NaInAs (P-1)

NaInAs was built from NaInSb (P1) by replacing Sb by As.

Structure relaxed by PBEsol in the program Quantum ESPRESSO. Relaxed separately: the machine-learned potential PET-OMAD-S.

Computing times, on virtual CPUs of a shared Intel Xeon server
Method | k-points | One run
PBEsol (Quantum ESPRESSO) | 9×7×5 | 3.8 min on 16 CPUs
PET-OMAD-S | n/a | under 1 s on 1 CPU
One run is the wall time to compute the 6-atom cell from scratch, at fixed geometry with those k-points, plus any analysis of its bands, orbitals and charges, which differs between methods.

An atom moved by 0.9 Å as the cell relaxed, so its bonds may not be those that it was built with. The cell's proportions changed by 32% as it relaxed. The relaxed crystal lies within 0.1 Å of the higher symmetry C2/m. In a test of crystals so near a higher symmetry, about one in twenty had stopped over 1 meV per atom short of its minimum. The density of states is a broadened average over interpolated bands, and can be 20% or more from the value at the Fermi level itself.

Method | Formation energy (eV/atom) | Volume per atom (Å³) | Bulk modulus (GPa) | Density of states at E_F (states/eV per atom)
PBEsol | −0.317 | 24.74 | n/a | 0.10
PET-OMAD-S | −0.332 | 24.67 | 30 | n/a

It has no band gap in PBEsol, and the states at the Fermi level are mainly As p, In p and In s. r2SCAN in the program VASP has no result, as its relaxation didn't settle in 14 steps.

At 0 K, PET-OMAD-S finds no imaginary vibration in a supercell of 24 atoms.

The crystal is triclinic (P-1). Its primitive cell in extended XYZ format, in Å:
6
Lattice="4.094 0.0642 0.4956 1.9335 5.4709 0.2604 1.2035 1.6041 6.8171" pbc="T T T"
Na 3.911 6.809 6.932
Na 2.564 2.542 1.876
In 4.243 3.357 4.892
In 6.326 6.058 4.412
As 6.1 4.357 6.593
As 4.469 5.058 2.711